Relaxed structures: Ti6Ge2Si

One point defect at a time was put into Ti6Ge2Si: Si vacancy; Ge vacancy; Ti-on-Ge antisite. The perfect cell has 54 atoms. Its lattice was held, and the atoms relaxed.

Ti6Ge2Si (P31m), relaxed in r2SCAN:
{"group": "P31m", "cell": {"a": 6.885, "c": 3.519}, "sites": [["Ge", "2b", "1/3", "2/3", 0.9999], ["Si", "1a", 0, 0, 0.4999], ["Ti", "3c", 0, 0.2534, 0.9999], ["Ti", "3c", 0, 0.6005, 0.5002]]}

Ti6Ge2Si (P31m), relaxed in PBEsol:
{"group": "P31m", "cell": {"a": 6.853, "c": 3.472}, "sites": [["Ge", "2b", "1/3", "2/3", 0.0002], ["Si", "1a", 0, 0, 0.5], ["Ti", "3c", 0, 0.3992, 0.5], ["Ti", "3c", 0, 0.745, 0.9999]]}

A neutral Si vacancy in Ti6Ge2Si (P31m), 54-atom cell, relaxed in r2SCAN:
{"group": "R3m", "cell": {"a": 11.925, "c": 21.111}, "sites": [["Ge", "18c", 0.0005, 0.3334, 0.4989], ["Ge", "18c", 0.0011, 0.3355, 0.3344], ["Si", "3a", 0, 0, 0.076], ["Si", "3a", 0, 0, 0.2488], ["Si", "3a", 0, 0, 0.4164], ["Si", "3a", 0, 0, 0.5843], ["Si", "3a", 0, 0, 0.7576], ["Ti", "9b", 0.0488, 0.5244, 0.5829], ["Ti", "9b", 0.0671, 0.5335, 0.0844], ["Ti", "9b", 0.0672, 0.5336, 0.7476], ["Ti", "9b", 0.0673, 0.5337, 0.9166], ["Ti", "9b", 0.0684, 0.5342, 0.4181], ["Ti", "9b", 0.0685, 0.5343, 0.2506], ["Ti", "9b", 0.1586, 0.0793, 0.985], ["Ti", "9b", 0.159, 0.0795, 0.8484], ["Ti", "9b", 0.1652, 0.0826, 0.1633], ["Ti", "9b", 0.1654, 0.0827, 0.6704], ["Ti", "9b", 0.1684, 0.0842, 0.3329], ["Ti", "9b", 0.1688, 0.0844, 0.4999]]}

A neutral Si vacancy in Ti6Ge2Si (P31m), 54-atom cell, relaxed in PBEsol:
{"group": "R3m", "cell": {"a": 11.869, "c": 20.832}, "sites": [["Ge", "18c", 0.0009, 0.3358, 0.3345], ["Ge", "18c", 0.0009, 0.3335, 0.4988], ["Si", "3a", 0, 0, 0.0764], ["Si", "3a", 0, 0, 0.2489], ["Si", "3a", 0, 0, 0.4162], ["Si", "3a", 0, 0, 0.5842], ["Si", "3a", 0, 0, 0.7574], ["Ti", "9b", 0.0494, 0.5247, 0.583], ["Ti", "9b", 0.0671, 0.5336, 0.9166], ["Ti", "9b", 0.0673, 0.5337, 0.0842], ["Ti", "9b", 0.0674, 0.5337, 0.7479], ["Ti", "9b", 0.0686, 0.5343, 0.418], ["Ti", "9b", 0.0688, 0.5344, 0.2506], ["Ti", "9b", 0.1586, 0.0793, 0.9851], ["Ti", "9b", 0.159, 0.0795, 0.8485], ["Ti", "9b", 0.1666, 0.0833, 0.6703], ["Ti", "9b", 0.1668, 0.0834, 0.1634], ["Ti", "9b", 0.1699, 0.085, 0.3328], ["Ti", "9b", 0.17, 0.085, 0.4999]]}

A neutral Ge vacancy in Ti6Ge2Si (P31m), 54-atom cell, relaxed in r2SCAN:
{"group": "R3", "cell": {"a": 11.925, "c": 21.111}, "sites": [["Ge", "3a", 0, 0, 0.1666], ["Ge", "3a", 0, 0, 0.3333], ["Ge", "3a", 0, 0, 0.5003], ["Ge", "3a", 0, 0, 0.6667], ["Ge", "3a", 0, 0, 0.8333], ["Ge", "9b", 0.0002, 0.6636, 0.3333], ["Ge", "9b", 0.0003, 0.6681, 0.5], ["Si", "9b", 0.0057, 0.3372, 0.7486], ["Si", "9b", 0.0065, 0.3368, 0.5848], ["Ti", "9b", 0.0662, 0.864, 0.913], ["Ti", "9b", 0.0668, 0.8645, 0.0872], ["Ti", "9b", 0.0672, 0.8659, 0.5838], ["Ti", "9b", 0.0676, 0.8653, 0.749], ["Ti", "9b", 0.0679, 0.8672, 0.416], ["Ti", "9b", 0.0687, 0.8667, 0.251], ["Ti", "9b", 0.1666, 0.4174, 0.1674], ["Ti", "9b", 0.1681, 0.4188, 0.4981], ["Ti", "9b", 0.1685, 0.418, 0.3335], ["Ti", "9b", 0.169, 0.4184, 0.8345], ["Ti", "9b", 0.1704, 0.4153, 0.9998], ["Ti", "9b", 0.1833, 0.441, 0.6667]]}

A neutral Ge vacancy in Ti6Ge2Si (P31m), 54-atom cell, relaxed in PBEsol:
{"group": "R3", "cell": {"a": 11.869, "c": 20.832}, "sites": [["Ge", "3a", 0, 0, 0.1672], ["Ge", "3a", 0, 0, 0.3334], ["Ge", "3a", 0, 0, 0.5002], ["Ge", "3a", 0, 0, 0.6665], ["Ge", "3a", 0, 0, 0.8327], ["Ge", "9b", 0.0003, 0.6683, 0.4999], ["Ge", "9b", 0.0037, 0.6702, 0.6666], ["Si", "9b", 0.0072, 0.338, 0.7481], ["Si", "9b", 0.0079, 0.3375, 0.5852], ["Ti", "9b", 0.0661, 0.8644, 0.9127], ["Ti", "9b", 0.0666, 0.8649, 0.0874], ["Ti", "9b", 0.0675, 0.8661, 0.5837], ["Ti", "9b", 0.068, 0.8654, 0.7488], ["Ti", "9b", 0.0684, 0.8675, 0.416], ["Ti", "9b", 0.0693, 0.8668, 0.2513], ["Ti", "9b", 0.1669, 0.4176, 0.1674], ["Ti", "9b", 0.1688, 0.4193, 0.4977], ["Ti", "9b", 0.17, 0.4183, 0.3335], ["Ti", "9b", 0.17, 0.4188, 0.835], ["Ti", "9b", 0.1718, 0.416, 0.9999], ["Ti", "9b", 0.1877, 0.4463, 0.6667]]}

A neutral Ti-on-Ge antisite in Ti6Ge2Si (P31m), 54-atom cell, relaxed in r2SCAN:
{"group": "R3", "cell": {"a": 11.925, "c": 21.111}, "sites": [["Ge", "3a", 0, 0, 0.1613], ["Ge", "3a", 0, 0, 0.3321], ["Ge", "3a", 0, 0, 0.4999], ["Ge", "3a", 0, 0, 0.6677], ["Ge", "3a", 0, 0, 0.839], ["Ge", "9b", 0.0003, 0.6638, 0], ["Ge", "9b", 0.0004, 0.6681, 0.4999], ["Si", "9b", 0.0018, 0.3338, 0.4166], ["Si", "9b", 0.0027, 0.3338, 0.2502], ["Ti", "3a", 0, 0, 0.9994], ["Ti", "9b", 0.066, 0.8669, 0.7508], ["Ti", "9b", 0.0665, 0.8668, 0.2492], ["Ti", "9b", 0.0665, 0.8675, 0.5836], ["Ti", "9b", 0.0668, 0.8675, 0.4165], ["Ti", "9b", 0.0673, 0.8602, 0.0835], ["Ti", "9b", 0.0674, 0.8598, 0.9163], ["Ti", "9b", 0.1683, 0.4166, 0.5009], ["Ti", "9b", 0.1687, 0.416, 0.8331], ["Ti", "9b", 0.1696, 0.4188, 0.9998], ["Ti", "9b", 0.1696, 0.4182, 0.1661], ["Ti", "9b", 0.1703, 0.419, 0.3337], ["Ti", "9b", 0.1707, 0.4157, 0.6667]]}

A neutral Ti-on-Ge antisite in Ti6Ge2Si (P31m), 54-atom cell, relaxed in PBEsol:
{"group": "R3", "cell": {"a": 11.869, "c": 20.832}, "sites": [["Ge", "3a", 0, 0, 0.1623], ["Ge", "3a", 0, 0, 0.3323], ["Ge", "3a", 0, 0, 0.5], ["Ge", "3a", 0, 0, 0.6675], ["Ge", "3a", 0, 0, 0.8378], ["Ge", "9b", 0.0003, 0.6644, 0], ["Ge", "9b", 0.0004, 0.6682, 0.4999], ["Si", "9b", 0.0014, 0.3339, 0.4165], ["Si", "9b", 0.0022, 0.3337, 0.2503], ["Ti", "3a", 0, 0, 0.9993], ["Ti", "9b", 0.0663, 0.8668, 0.7505], ["Ti", "9b", 0.0667, 0.8668, 0.2494], ["Ti", "9b", 0.0669, 0.8675, 0.5836], ["Ti", "9b", 0.067, 0.8675, 0.4165], ["Ti", "9b", 0.0678, 0.8615, 0.084], ["Ti", "9b", 0.0678, 0.861, 0.9159], ["Ti", "9b", 0.1694, 0.4173, 0.5007], ["Ti", "9b", 0.1699, 0.4168, 0.8332], ["Ti", "9b", 0.1704, 0.4188, 0.1662], ["Ti", "9b", 0.1707, 0.4193, 0.9998], ["Ti", "9b", 0.1712, 0.4193, 0.3337], ["Ti", "9b", 0.1724, 0.4177, 0.6667]]}
